Relaxed structures: MgZn3O4

The amount of In in MgZn3O4 was varied, by putting it in place of one Zn atom (site 2 of 3) in cells of 32 and 16 atoms. In each cell the atoms and the lattice relaxed.

In substituting for Zn (site 2 of 3) in MgZn3O4 (P3m1), 8.33% In, relaxed in PBEsol (VASP):
{"group": "P3m1", "cell": {"a": 6.556, "c": 10.46}, "sites": [["In", "1a", 0, 0, 0.002], ["Mg", "1c", "2/3", "1/3", 0.7469], ["Mg", "3d", 0.1683, 0.3365, 0.7399], ["O", "1a", 0, 0, 0.2028], ["O", "1a", 0, 0, 0.6935], ["O", "1c", "2/3", "1/3", 0.4397], ["O", "1c", "2/3", "1/3", 0.9383], ["O", "3d", 0.001, 0.5005, 0.1909], ["O", "3d", 0.167, 0.334, 0.4455], ["O", "3d", 0.1731, 0.3461, 0.9322], ["O", "3d", 0.5012, 0.0025, 0.6901], ["Zn", "1a", 0, 0, 0.501], ["Zn", "1c", "2/3", "1/3", 0.2494], ["Zn", "3d", 0.1703, 0.3405, 0.2561], ["Zn", "3d", 0.5012, 0.0025, 0.0012], ["Zn", "3d", 0.5017, 0.0034, 0.5005]]}

In substituting for Zn (site 2 of 3) in MgZn3O4 (P3m1), 16.7% In, spin-polarized, relaxed in PBEsol (VASP):
16
Lattice="3.2815 0 0 -1.6407 2.8418 0 0 0 21.2709" pbc="T T T"
In 1.641 0.947 0.097
O 1.641 0.947 2.331
Zn 0 0 2.936
O 0 0 4.917
Zn 1.641 0.947 5.51
O 1.641 0.947 7.49
Mg 0 0 8.038
O 0 0 10.026
Zn 1.641 0.947 10.626
O 1.641 0.947 12.619
Zn 0 0 13.194
O 0 0 15.193
Zn 1.641 0.947 15.766
O 1.641 0.947 17.759
Mg 0 0 18.277
O 0 0 20.295
